Relaxed structures from a DFT study of interstitial N in SnO2 (P42/mnm)

They can include metastable forms and reference structures, such as a clean host or a free molecule. Learned potentials proposed many of the starting structures, and made any amorphous part.

A periodic cell (NO48Sn24, charge -1), relaxed in r2SCAN:
73
Lattice="9.5187 0 0 0 9.5187 0 0 0 9.6027" pbc="T T T"
O 1.476 1.346 0.001
O 6.244 1.408 0
O 8.069 3.301 0.001
Sn 0.164 4.68 0
Sn 4.805 4.749 0
O 6.286 6.151 0.001
O 1.155 6.577 0.003
O 3.344 8.014 0.001
O 8.056 8.046 0
Sn 0.04 9.425 0.001
Sn 4.81 9.451 0
O 3.876 0.886 1.586
O 8.615 0.876 1.601
Sn 2.363 2.303 1.618
Sn 7.184 2.35 1.595
O 5.69 3.771 1.607
O 8.647 5.624 1.595
O 3.981 5.769 1.635
Sn 2.388 7.089 1.587
Sn 7.189 7.07 1.603
O 5.711 8.519 1.61
O 0.743 3.577 1.703
O 0.972 8.6 1.652
O 1.524 1.36 3.242
O 6.24 1.378 3.184
O 3.294 3.3 3.199
O 8.004 3.283 3.24
Sn 4.784 4.722 3.2
Sn 9.507 4.694 3.21
O 1.505 6.113 3.186
O 6.29 6.133 3.215
O 3.291 8.039 3.21
O 8.08 8.028 3.2
Sn 0.016 9.485 3.21
Sn 4.771 9.462 3.195
O 3.897 0.911 4.802
O 8.609 0.891 4.802
Sn 7.103 2.31 4.801
Sn 2.419 2.356 4.8
O 0.913 3.76 4.801
O 5.645 3.756 4.801
O 3.881 5.671 4.802
O 8.648 5.672 4.802
Sn 2.386 7.083 4.803
Sn 7.172 7.1 4.802
O 0.901 8.502 4.802
O 5.691 8.528 4.801
O 1.522 1.359 6.358
O 6.24 1.378 6.42
O 3.292 3.298 6.403
O 8.003 3.282 6.362
Sn 4.784 4.72 6.403
Sn 9.506 4.692 6.393
O 1.506 6.11 6.42
O 6.29 6.133 6.387
O 3.29 8.04 6.395
O 8.079 8.028 6.404
Sn 0.015 9.482 6.394
Sn 4.771 9.462 6.408
O 0.735 3.571 7.9
O 3.875 0.886 8.017
O 8.617 0.878 8.003
Sn 2.357 2.298 7.983
Sn 7.185 2.35 8.008
O 5.695 3.775 7.996
O 8.648 5.625 8.008
O 3.986 5.772 7.967
Sn 2.388 7.086 8.019
Sn 7.188 7.068 8.001
O 5.711 8.519 7.993
O 0.974 8.601 7.953
N 3.127 3.457 9.597
O 2.308 4.642 9.597

A periodic cell (NO48Sn24, charge +1), relaxed in r2SCAN:
73
Lattice="9.5187 0 0 0 9.5187 0 0 0 9.6027" pbc="T T T"
N 3.667 1.143 1.148
Sn 2.167 2.611 1.513
O 8.589 0.937 1.563
Sn 7.138 2.387 1.583
O 5.632 3.798 1.577
O 0.765 3.935 1.553
O 3.845 5.711 1.565
O 8.575 5.725 1.592
Sn 2.37 7.137 1.582
Sn 7.151 7.135 1.575
O 0.934 8.616 1.578
O 5.678 8.582 1.562
O 3.82 0.997 2.362
O 1.409 1.52 3.113
O 3.215 3.389 3.121
Sn 9.505 0.026 3.172
O 6.253 1.377 3.187
O 8.023 3.332 3.181
Sn 4.74 4.779 3.173
Sn 9.486 4.786 3.203
O 1.446 6.224 3.177
O 6.187 6.267 3.194
O 3.36 8.041 3.185
O 7.997 8.113 3.196
Sn 5.037 9.23 3.359
Sn 2.418 2.341 4.724
O 3.896 0.873 4.774
O 8.594 0.936 4.782
Sn 7.127 2.381 4.785
O 0.928 3.806 4.75
O 5.645 3.811 4.751
O 3.843 5.705 4.783
O 8.628 5.668 4.797
Sn 2.372 7.144 4.783
Sn 7.208 7.073 4.821
O 0.93 8.612 4.75
O 5.765 8.491 4.997
O 1.48 1.446 6.344
O 3.295 3.298 6.343
Sn 0.01 0.009 6.374
Sn 4.707 0.047 6.413
O 6.207 1.458 6.388
O 8.049 3.315 6.374
Sn 0.042 4.709 6.37
Sn 4.751 4.752 6.373
O 6.269 6.134 6.387
O 1.458 6.202 6.374
O 8.127 8.03 6.388
O 3.277 8.084 6.387
Sn 2.371 2.39 7.946
O 8.607 5.69 7.935
O 5.708 8.548 7.907
O 3.839 0.939 8.003
O 8.578 0.928 7.967
Sn 7.132 2.39 7.977
O 0.895 3.825 7.992
O 5.644 3.808 7.984
O 3.857 5.727 7.963
Sn 2.365 7.138 7.976
Sn 7.165 7.113 7.956
O 0.931 8.61 7.984
O 1.386 1.508 9.544
O 3.204 3.436 9.53
Sn 9.446 4.825 9.543
Sn 4.865 9.405 9.48
Sn 9.504 0.003 9.566
O 6.21 1.434 9.593
O 8.018 3.339 9.577
Sn 4.756 4.781 9.565
O 1.438 6.228 9.579
O 6.227 6.218 9.574
O 3.305 8.079 9.591
O 8.043 8.073 9.57

A periodic cell (NO48Sn24, charge +1, atomic moments summing to 1.6 μB), relaxed in r2SCAN:
73
Lattice="9.5187 0 0 0 9.5187 0 0 0 9.6027" pbc="T T T"
N 3.727 1.128 1.048
O 8.596 0.934 1.57
Sn 7.136 2.376 1.581
Sn 2.138 2.603 1.552
O 5.638 3.796 1.578
O 0.772 3.962 1.568
O 3.84 5.7 1.569
O 8.559 5.731 1.586
Sn 2.38 7.145 1.579
Sn 7.129 7.141 1.577
O 0.942 8.621 1.576
O 5.661 8.602 1.572
O 3.815 1.08 2.301
O 1.396 1.519 3.134
O 3.196 3.398 3.137
Sn 9.502 0.012 3.177
O 6.282 1.365 3.194
O 8.027 3.332 3.177
Sn 4.737 4.769 3.177
Sn 9.469 4.809 3.206
O 1.44 6.238 3.176
O 6.185 6.252 3.192
O 3.366 8.035 3.186
O 8.006 8.098 3.192
Sn 4.978 9.297 3.346
Sn 2.398 2.358 4.744
O 3.878 0.891 4.771
O 8.607 0.933 4.79
Sn 7.143 2.379 4.784
O 0.919 3.821 4.754
O 5.647 3.799 4.753
O 3.838 5.688 4.789
O 8.613 5.676 4.806
Sn 2.379 7.137 4.782
Sn 7.187 7.086 4.814
O 0.941 8.611 4.754
O 5.746 8.509 4.956
Sn 4.711 0.047 6.396
O 1.48 1.448 6.362
O 6.212 1.458 6.383
O 3.296 3.289 6.362
O 8.055 3.317 6.377
Sn 0.041 4.717 6.375
Sn 4.756 4.738 6.377
O 6.256 6.137 6.384
O 1.452 6.21 6.375
O 8.122 8.03 6.383
O 3.287 8.077 6.383
Sn 0.018 9.517 6.377
O 8.602 5.686 7.941
O 5.72 8.539 7.874
O 3.844 0.923 7.995
O 8.596 0.926 7.965
Sn 2.373 2.382 7.97
Sn 7.145 2.383 7.975
O 0.91 3.837 7.998
O 5.647 3.797 7.995
O 3.839 5.69 7.966
Sn 2.373 7.131 7.974
Sn 7.168 7.106 7.953
O 0.946 8.614 7.993
Sn 9.449 4.827 9.549
Sn 4.895 9.379 9.45
Sn 9.5 0 9.571
O 6.255 1.395 9.575
O 1.366 1.534 9.574
O 8.024 3.336 9.581
O 3.198 3.409 9.576
Sn 4.752 4.771 9.572
O 1.434 6.24 9.581
O 6.207 6.231 9.57
O 3.343 8.046 9.576
O 8.028 8.078 9.571

A periodic cell (NO48Sn24, charge +3), relaxed in r2SCAN:
73
Lattice="9.5187 0 0 0 9.5187 0 0 0 9.6027" pbc="T T T"
Sn 4.753 0.053 0
O 3.244 3.252 0.01
O 8.018 3.375 0.011
Sn 4.78 4.676 0.022
Sn 9.493 4.755 -0.001
O 6.174 6.165 0.009
O 1.345 6.435 0.003
Sn 0.228 8.202 0.036
O 8.636 0.961 1.521
O 3.781 0.947 1.593
Sn 7.171 2.37 1.619
O 5.678 3.777 1.62
O 0.935 3.881 1.58
O 3.872 5.6 1.597
O 8.653 5.832 1.562
Sn 6.999 7.113 1.637
O 5.616 8.61 1.601
Sn 2.413 2.461 1.686
Sn 2.6 7.124 1.683
O 1.107 8.577 1.727
Sn 9.499 0.053 3.147
O 8.046 8.112 3.14
Sn 4.783 0.065 3.224
O 1.441 1.495 3.189
O 6.278 1.459 3.224
O 3.32 3.33 3.25
O 8.082 3.359 3.201
Sn 4.816 4.718 3.24
Sn 0.011 4.822 3.203
O 1.541 6.188 3.176
O 6.229 6.197 3.251
O 3.423 8.059 3.255
O 0.951 8.58 4.713
O 8.644 0.94 4.813
O 3.843 0.983 4.819
Sn 2.342 2.402 4.804
Sn 7.208 2.405 4.829
O 5.721 3.798 4.836
O 0.9 3.859 4.807
O 3.872 5.677 4.792
O 8.638 5.781 4.81
Sn 2.418 7.125 4.777
Sn 7.175 7.222 4.801
O 5.741 8.668 4.812
O 3.377 8.083 6.335
Sn 0.094 9.447 6.307
Sn 4.786 0.057 6.396
O 1.413 1.479 6.435
O 3.308 3.34 6.353
Sn 0.021 4.832 6.402
Sn 4.775 4.771 6.37
O 1.528 6.223 6.393
O 6.229 6.218 6.358
O 6.347 1.416 6.468
O 8.111 3.331 6.465
O 8.053 8.153 6.48
Sn 2.417 2.49 7.922
Sn 2.579 7.127 7.915
O 1.042 8.53 7.865
O 3.773 0.955 8.011
Sn 7.095 2.481 8.029
O 5.632 3.835 7.984
O 0.974 3.943 8.012
O 3.85 5.611 8.031
O 8.635 5.815 8.034
Sn 7.004 7.104 7.979
O 5.598 8.583 8.008
O 8.896 1.132 8.325
N 0.115 0.854 9.352
O 1.107 1.672 9.541
O 6.235 1.475 9.585
O 3.297 8.079 9.596
O 7.834 8.112 9.592

A periodic cell (NO48Sn24, atomic moments summing to 0.8 μB), relaxed in r2SCAN:
73
Lattice="9.5187 0 0 0 9.5187 0 0 0 9.6027" pbc="T T T"
O 1.46 1.374 0.001
O 6.234 1.417 0
O 8.062 3.286 0.001
O 2.426 4.456 0.006
Sn 4.9 4.764 0.002
O 6.302 6.189 0
O 1.246 6.432 -0.001
O 3.324 8.035 0
O 8.063 8.046 0
Sn 0.017 9.442 0
Sn 4.806 9.458 0
O 3.864 0.891 1.587
O 8.622 0.887 1.603
Sn 2.329 2.246 1.644
Sn 7.176 2.34 1.604
O 5.721 3.791 1.622
O 8.623 5.631 1.603
O 3.943 5.728 1.606
Sn 2.395 7.108 1.595
Sn 7.183 7.094 1.613
O 5.703 8.535 1.608
O 0.959 8.591 1.632
O 0.821 3.664 1.663
O 6.234 1.391 3.189
O 3.29 3.277 3.172
O 8.04 3.271 3.229
Sn 4.771 4.722 3.198
Sn 9.513 4.707 3.211
O 1.494 6.135 3.183
O 6.256 6.152 3.207
O 3.297 8.042 3.21
O 8.069 8.027 3.207
Sn 4.774 9.469 3.202
Sn 9.518 9.471 3.214
O 1.486 1.365 3.257
O 3.879 0.913 4.801
O 8.596 0.883 4.802
Sn 7.119 2.325 4.801
Sn 2.418 2.365 4.802
O 0.931 3.782 4.801
O 5.646 3.764 4.802
O 3.854 5.65 4.802
O 8.627 5.665 4.801
Sn 2.382 7.086 4.801
Sn 7.149 7.092 4.802
O 0.902 8.507 4.802
O 5.687 8.536 4.801
O 1.486 1.365 6.346
O 6.234 1.392 6.414
O 3.29 3.278 6.43
O 8.04 3.271 6.373
Sn 4.771 4.722 6.406
Sn 9.513 4.707 6.391
O 1.494 6.135 6.42
O 6.255 6.153 6.397
O 3.298 8.041 6.392
O 8.07 8.027 6.396
Sn -0.001 9.471 6.389
Sn 4.774 9.469 6.401
O 0.816 3.66 7.938
O 3.864 0.888 8.015
O 8.622 0.887 8.001
Sn 2.33 2.247 7.959
Sn 7.176 2.34 8
O 5.722 3.793 7.983
O 8.623 5.632 7.999
O 3.937 5.724 8
Sn 2.394 7.109 8.007
Sn 7.183 7.095 7.99
O 5.703 8.534 7.995
O 0.96 8.593 7.971
N 3.255 3.4 9.599
Sn 0.068 4.695 9.602

A periodic cell (NO48Sn24, charge +2, atomic moments summing to 0.8 μB), relaxed in r2SCAN:
73
Lattice="9.5187 0 0 0 9.5187 0 0 0 9.6027" pbc="T T T"
O 3.273 3.249 0.004
O 8.052 3.337 0.023
Sn 4.798 4.668 0.026
Sn 9.484 4.778 0.002
O 6.174 6.174 0.018
O 1.285 6.498 0.024
O 7.873 8.072 0.002
Sn 0.242 8.419 0.072
O 3.768 0.929 1.582
Sn 7.194 2.326 1.638
Sn 2.38 2.435 1.647
O 5.711 3.781 1.619
O 0.948 3.9 1.576
O 3.863 5.602 1.589
O 8.613 5.775 1.588
O 5.631 8.609 1.606
O 8.535 0.855 1.688
Sn 2.567 7.115 1.676
Sn 7.02 7.109 1.653
O 1.134 8.617 1.773
Sn 4.774 0.056 3.221
Sn 9.483 0.05 3.212
O 1.436 1.503 3.187
O 6.205 1.5 3.25
O 3.322 3.316 3.21
O 8.082 3.348 3.219
Sn 4.812 4.709 3.228
Sn 0.002 4.811 3.208
O 1.52 6.199 3.188
O 8.071 8.05 3.181
O 6.207 6.201 3.257
O 3.418 8.045 3.251
O 3.839 0.962 4.816
Sn 2.365 2.406 4.781
Sn 7.185 2.406 4.832
O 5.716 3.817 4.838
O 0.913 3.857 4.802
O 3.862 5.672 4.786
O 8.628 5.759 4.819
Sn 2.415 7.133 4.789
Sn 7.17 7.203 4.816
O 0.95 8.592 4.757
O 5.737 8.658 4.812
O 8.625 0.949 4.857
O 3.325 3.352 6.339
Sn 0.083 9.488 6.349
Sn 4.786 0.044 6.399
O 1.486 1.471 6.391
O 8.088 3.349 6.448
Sn 0.019 4.815 6.399
Sn 4.776 4.781 6.376
O 1.528 6.204 6.388
O 6.215 6.227 6.375
O 3.384 8.059 6.359
O 6.322 1.425 6.465
O 8.054 8.138 6.483
Sn 2.434 2.49 7.907
Sn 2.539 7.106 7.933
O 1.026 8.498 7.854
O 3.804 0.956 8.005
Sn 7.123 2.459 8.029
O 5.655 3.833 7.985
O 0.998 3.976 8.013
O 3.844 5.608 8.044
O 8.601 5.76 8.017
Sn 7.03 7.1 7.991
O 5.623 8.58 8.013
O 8.943 1.214 8.064
N 0.091 0.949 9.208
O 1.185 1.693 9.432
Sn 4.762 0.046 9.601
O 6.247 1.463 9.588
O 3.29 8.079 9.596

A periodic cell (NO48Sn24, charge +3), relaxed in r2SCAN:
73
Lattice="9.5187 0 0 0 9.5187 0 0 0 9.6027" pbc="T T T"
O 1.237 1.693 0
O 3.36 3.276 0.001
O 8.113 3.255 0.003
O 1.436 6.247 0.016
O 6.225 6.237 0.003
O 8.117 8.089 0.018
O 3.243 8.121 0.268
N 2.392 9.103 0.521
O 1.453 8.675 1.3
O 3.763 0.858 1.55
O 8.611 0.863 1.626
Sn 7.162 2.397 1.627
Sn 2.363 2.455 1.592
O 5.745 3.838 1.606
O 1.038 4.02 1.633
O 3.933 5.586 1.606
O 8.589 5.666 1.597
Sn 7.157 7.136 1.601
O 5.689 8.607 1.577
Sn 2.357 6.689 1.747
O 3.278 7.971 3.131
O 1.442 1.45 3.154
O 6.18 1.435 3.179
O 8.09 3.213 3.226
O 3.353 3.269 3.196
Sn 4.839 4.719 3.237
Sn 9.437 4.729 3.236
O 6.223 6.25 3.201
O 8.15 8.064 3.175
Sn 4.734 9.465 3.205
Sn 9.426 0.128 3.318
O 1.291 6.264 3.317
O 3.776 0.854 4.787
Sn 2.394 2.386 4.803
Sn 7.062 2.354 4.825
O 0.923 3.818 4.788
O 5.696 3.854 4.838
O 8.521 5.641 4.81
O 3.807 5.684 4.773
Sn 2.397 7.189 4.808
Sn 7.148 7.152 4.813
O 5.671 8.589 4.809
O 0.958 8.667 4.772
O 8.526 0.935 4.883
O 1.373 6.24 6.323
O 1.462 1.468 6.414
O 6.13 1.48 6.43
O 3.33 3.305 6.408
O 8.05 3.302 6.374
Sn 9.49 4.733 6.379
Sn 4.728 4.815 6.403
O 6.185 6.255 6.411
O 8.111 8.047 6.409
Sn 0.036 9.51 6.401
Sn 4.724 9.51 6.414
O 3.266 8.046 6.46
O 8.513 0.945 7.887
Sn 2.244 7.026 7.923
Sn 2.382 2.408 8.003
Sn 7.133 2.453 7.955
O 0.982 3.926 7.982
O 5.692 3.879 7.977
O 8.604 5.679 8.005
Sn 7.162 7.128 7.999
O 5.682 8.579 8.014
O 3.798 0.87 8.07
O 3.809 5.734 8.064
O 0.957 8.648 8.068
Sn 9.358 0.179 9.491
Sn 4.955 0.104 9.578
O 6.319 1.512 9.598
Sn 4.831 4.723 9.589
Sn 9.496 4.732 9.592

A periodic cell (NO48Sn24, charge +2, atomic moments summing to 0.8 μB), relaxed in r2SCAN:
73
Lattice="9.5187 0 0 0 9.5187 0 0 0 9.6027" pbc="T T T"
Sn 4.719 0.012 0.022
O 3.21 3.249 0.032
O 8.024 3.356 0.011
Sn 4.722 4.715 0.004
Sn 9.494 4.816 0.039
O 6.139 6.17 0.009
O 7.869 8.006 0.015
O 3.264 8.069 0.009
O 6.261 1.413 0.051
N 0.58 1.869 0.789
O 9.036 1.144 1.261
O 3.768 0.984 1.608
Sn 7.066 2.487 1.591
O 5.585 3.829 1.634
O 3.795 5.633 1.616
O 8.52 5.697 1.629
Sn 2.392 7.101 1.623
Sn 7.022 7.097 1.627
O 0.887 8.542 1.579
O 5.608 8.585 1.615
O 1.083 4.132 1.676
Sn 2.441 2.565 1.776
O 6.29 1.411 3.146
O 8.039 8.134 3.14
Sn 4.724 0.027 3.209
O 1.462 1.459 3.241
O 8.114 3.272 3.155
Sn 9.496 4.83 3.244
O 6.197 6.228 3.246
O 3.276 8.084 3.209
Sn 0.111 9.43 3.237
Sn 4.757 4.8 3.255
O 1.411 6.301 3.253
O 3.338 3.341 3.35
O 8.618 0.906 4.736
O 3.823 0.949 4.82
Sn 7.169 2.364 4.785
O 0.885 3.836 4.821
O 5.723 3.815 4.794
O 3.851 5.683 4.838
O 8.556 5.709 4.833
Sn 2.406 7.127 4.836
Sn 7.133 7.192 4.807
O 5.672 8.621 4.792
Sn 2.332 2.373 4.86
O 0.941 8.58 4.854
Sn 4.752 0.014 6.407
Sn 9.466 0.016 6.38
O 6.238 1.436 6.394
O 1.413 1.467 6.449
O 3.3 3.313 6.4
O 8.089 3.256 6.42
Sn 4.789 4.71 6.402
Sn 9.497 4.765 6.432
O 1.493 6.146 6.411
O 6.178 6.197 6.373
O 3.338 8.047 6.413
O 8.011 8.07 6.427
O 0.947 8.477 7.842
O 8.562 0.798 8.036
O 3.792 0.944 8.03
Sn 7.163 2.325 8.013
Sn 2.396 2.429 7.963
O 5.655 3.759 8.029
O 3.826 5.608 8.014
O 8.561 5.704 8.02
Sn 2.439 7.084 7.983
Sn 7.015 7.081 7.978
O 5.631 8.599 8.02
O 0.895 3.815 8.073
O 1.244 1.181 9.445
Sn 9.486 9.033 9.439
O 1.362 6.336 9.589

A periodic cell (NO48Sn24, charge +2, atomic moments summing to 0.8 μB), relaxed in r2SCAN:
73
Lattice="9.5187 0 0 0 9.5187 0 0 0 9.6027" pbc="T T T"
O 6.206 1.436 0.034
Sn 4.815 4.72 0.017
O 6.265 6.176 0
O 3.312 8.041 0.014
Sn 4.764 9.482 0.016
O 3.818 0.873 1.592
O 8.633 0.909 1.609
Sn 2.414 2.36 1.592
Sn 7.197 2.382 1.574
O 0.924 3.783 1.583
O 5.738 3.832 1.623
O 8.593 5.612 1.594
O 3.855 5.668 1.567
Sn 2.371 7.079 1.574
Sn 7.178 7.115 1.603
O 5.683 8.521 1.6
O 0.96 8.555 1.557
O 6.149 1.4 3.066
Sn 4.76 4.796 3.137
O 1.51 1.432 3.195
O 3.404 3.272 3.223
Sn 0.007 4.696 3.192
O 1.513 6.126 3.187
O 3.331 7.974 3.188
O 8.1 8.052 3.19
Sn 0.107 9.444 3.159
Sn 4.72 9.447 3.17
O 8.055 3.207 3.251
O 6.276 6.151 3.254
Sn 7.144 1.934 4.661
O 8.735 0.83 4.787
O 3.89 0.9 4.8
Sn 2.425 2.341 4.8
O 0.933 3.775 4.807
O 3.899 5.603 4.783
O 8.767 5.784 4.79
Sn 2.415 7.089 4.776
Sn 7.188 7.154 4.819
O 0.994 8.538 4.787
O 5.803 8.688 4.763
O 5.963 3.72 4.976
N 6.989 4.363 5.673
O 7.881 3.404 6.128
O 1.516 1.415 6.394
O 6.266 1.38 6.392
O 3.349 3.308 6.394
Sn 0.149 4.82 6.378
O 1.601 6.179 6.415
O 6.011 6.46 6.423
O 3.351 8.004 6.386
O 8.124 8.039 6.419
Sn 4.774 9.447 6.404
Sn 0.096 9.453 6.402
Sn 4.662 4.874 6.505
O 8.633 0.964 7.936
O 8.572 5.614 7.924
O 3.875 0.9 7.991
Sn 2.418 2.346 7.999
Sn 7.07 2.282 8.031
O 0.896 3.763 7.952
O 5.709 3.832 7.964
Sn 7.156 7.144 8.013
Sn 2.411 7.162 8.029
O 0.951 8.58 8.016
O 5.737 8.63 8.033
O 3.815 5.679 8.108
O 8.056 3.276 9.539
Sn 0.011 0.016 9.589
O 1.476 1.446 9.59
O 3.346 3.278 9.597
Sn 0.001 4.723 9.569
O 1.438 6.179 9.571
O 8.105 8.049 9.599

A periodic cell (NO48Sn24, atomic moments summing to 0.7 μB), relaxed in r2SCAN:
73
Lattice="9.5187 0 0 0 9.5187 0 0 0 9.6027" pbc="T T T"
O 1.496 1.369 0.007
O 3.322 3.272 0.001
O 8.037 3.316 0.004
Sn 4.789 4.727 0.004
Sn 9.486 4.783 0.02
O 1.467 6.193 0.012
O 3.283 8.084 0.039
O 3.846 0.934 1.578
O 8.61 0.913 1.575
Sn 7.125 2.332 1.585
Sn 2.384 2.353 1.589
O 0.92 3.783 1.556
O 5.679 3.8 1.611
O 3.807 5.641 1.578
O 8.594 5.692 1.594
Sn 2.368 7.104 1.625
Sn 7.125 7.14 1.583
O 0.885 8.533 1.611
O 5.666 8.6 1.598
Sn 0.028 4.662 3.132
O 6.066 6.283 3.116
Sn 4.7 0.018 3.18
O 1.457 1.419 3.188
O 6.199 1.43 3.2
O 8.07 3.237 3.165
O 3.264 3.3 3.204
Sn 4.732 4.741 3.189
O 1.474 6.144 3.223
O 3.259 8.063 3.217
O 7.973 8.13 3.183
Sn 9.499 9.496 3.196
N 8.343 5.747 4.456
O 8.617 0.944 4.791
O 3.832 0.96 4.807
Sn 2.357 2.344 4.801
Sn 7.139 2.375 4.786
O 0.892 3.788 4.795
O 5.679 3.828 4.795
O 3.869 5.696 4.796
Sn 2.36 7.096 4.841
Sn 6.932 7.223 4.759
O 0.912 8.566 4.809
O 5.559 8.63 4.787
O 9.198 6.195 5.378
Sn 4.747 0.021 6.413
O 1.442 1.435 6.417
O 6.234 1.453 6.395
O 3.253 3.312 6.411
O 8.094 3.339 6.379
Sn 4.735 4.748 6.409
O 6.201 6.191 6.39
O 3.275 8.105 6.412
O 7.881 8.196 6.372
Sn 9.481 9.49 6.393
Sn 0.199 4.623 6.523
O 1.749 6.016 6.514
O 3.86 0.92 8.012
O 8.625 0.939 8.005
Sn 2.405 2.321 8.025
Sn 7.167 2.386 7.989
O 5.676 3.792 7.984
O 3.919 5.707 8.047
O 8.65 5.667 7.992
Sn 2.435 7.141 8.041
Sn 7.15 7.108 7.963
O 0.881 8.519 7.975
O 5.645 8.549 7.995
O 0.933 3.725 8.132
O 6.229 1.43 9.574
O 6.254 6.177 9.586
O 8.04 8.057 9.574
Sn 0.004 9.477 9.593
Sn 4.782 9.493 9.598

A periodic cell (NO48Sn24, atomic moments summing to 0.7 μB), relaxed in r2SCAN:
73
Lattice="9.5187 0 0 0 9.5187 0 0 0 9.6027" pbc="T T T"
O 1.494 1.387 0.012
O 6.204 1.456 0.036
O 3.347 3.272 0.013
O 8.037 3.318 0.008
Sn 4.775 4.759 0.027
O 1.447 6.218 0.007
O 3.279 8.085 0.007
Sn 4.775 9.495 0.036
Sn 9.511 9.501 0.032
O 6.222 6.218 0.057
O 8.039 8.072 0.06
O 0.976 3.744 1.432
O 3.853 0.916 1.619
O 8.609 0.954 1.611
Sn 2.425 2.325 1.59
Sn 7.14 2.39 1.621
O 5.688 3.843 1.648
O 3.854 5.694 1.6
O 8.636 5.65 1.572
Sn 2.394 7.143 1.6
O 5.663 8.57 1.635
Sn 7.169 7.108 1.685
O 0.882 8.556 1.653
Sn 0.226 4.542 3.055
Sn 4.747 0.019 3.211
Sn 9.475 0.01 3.228
O 1.423 1.484 3.206
O 6.203 1.476 3.228
O 3.252 3.334 3.207
O 8.111 3.28 3.217
Sn 4.739 4.782 3.226
O 1.614 6.096 3.166
O 3.269 8.104 3.217
O 6.146 6.275 3.266
O 7.888 8.232 3.266
O 8.733 5.942 3.969
O 3.81 0.96 4.811
O 8.606 0.963 4.837
Sn 2.371 2.371 4.824
Sn 7.13 2.393 4.829
O 0.911 3.818 4.824
O 5.687 3.863 4.83
O 3.829 5.692 4.835
Sn 2.365 7.132 4.802
O 0.864 8.554 4.818
Sn 6.946 7.294 4.898
O 5.551 8.669 4.852
N 8.354 5.833 5.224
Sn 9.492 0.01 6.436
O 1.456 1.444 6.428
O 6.179 1.47 6.424
O 3.284 3.305 6.424
O 8.072 3.266 6.44
Sn 4.733 4.772 6.441
O 1.469 6.183 6.405
O 3.251 8.094 6.418
Sn 4.69 0.049 6.455
Sn 0.034 4.699 6.468
O 6.039 6.334 6.512
O 7.931 8.217 6.486
Sn 2.377 2.374 8.033
Sn 7.121 2.363 8.029
O 0.925 3.817 8.044
O 5.689 3.846 8.019
O 8.572 5.712 8.005
Sn 2.365 7.133 8.013
O 0.882 8.562 8.017
O 5.648 8.621 8.034
O 3.824 0.94 8.057
O 8.614 0.955 8.054
O 3.787 5.654 8.052
Sn 7.107 7.166 8.058
Sn 9.471 4.8 9.569

A periodic cell (NO48Sn24, charge +3), relaxed in r2SCAN:
73
Lattice="9.5187 0 0 0 9.5187 0 0 0 9.6027" pbc="T T T"
O 6.195 1.462 0.025
Sn 0.012 4.822 0.011
O 3.315 8.02 0.006
Sn 4.735 9.5 0.003
O 8.137 3.218 0.056
O 0.919 1.525 0.316
N 9.492 1.955 1.092
O 8.641 0.971 1.338
O 3.769 0.925 1.587
Sn 6.933 2.471 1.628
O 5.587 3.894 1.606
O 1.14 4.062 1.604
O 3.768 5.613 1.598
O 8.527 5.634 1.606
Sn 2.394 7.1 1.614
Sn 7.063 7.091 1.616
O 0.942 8.621 1.589
O 5.68 8.615 1.602
Sn 2.535 2.542 1.712
O 1.414 1.5 3.14
O 8.097 3.232 3.136
O 8.091 8.095 3.142
O 6.199 1.437 3.193
Sn 4.758 4.822 3.247
Sn 9.512 4.771 3.209
O 1.384 6.299 3.224
O 6.191 6.26 3.23
O 3.298 8.035 3.202
Sn 4.733 9.492 3.21
O 3.391 3.302 3.315
Sn 0.132 9.394 3.287
O 8.621 0.89 4.747
O 3.776 0.885 4.798
Sn 2.343 2.357 4.804
Sn 7.167 2.358 4.791
O 0.925 3.84 4.793
O 5.771 3.857 4.775
O 3.835 5.659 4.832
O 8.555 5.663 4.801
Sn 2.402 7.098 4.829
Sn 7.168 7.184 4.803
O 5.718 8.629 4.797
O 1.012 8.615 4.886
O 3.383 3.289 6.324
Sn 9.499 0.042 6.399
O 6.213 1.446 6.399
O 1.413 1.527 6.436
O 8.123 3.211 6.419
Sn 4.834 4.724 6.381
Sn 9.499 4.747 6.402
O 1.439 6.193 6.419
O 6.19 6.234 6.368
O 3.378 7.999 6.398
O 8.099 8.045 6.433
Sn 4.745 9.516 6.394
Sn 2.472 2.495 7.891
O 1.092 8.644 7.893
O 3.738 0.904 8.03
Sn 7.158 2.314 8.002
O 5.725 3.814 8.028
O 3.79 5.569 7.978
O 8.533 5.624 8.009
Sn 2.452 7.096 7.97
Sn 7.059 7.088 7.969
O 5.681 8.625 8.005
O 8.611 0.817 8.077
O 0.942 3.824 8.053
Sn 0.018 9.062 9.462
O 3.293 3.221 9.582
Sn 4.73 4.767 9.577
O 6.138 6.218 9.598
O 1.328 6.394 9.573
O 7.974 7.942 9.601
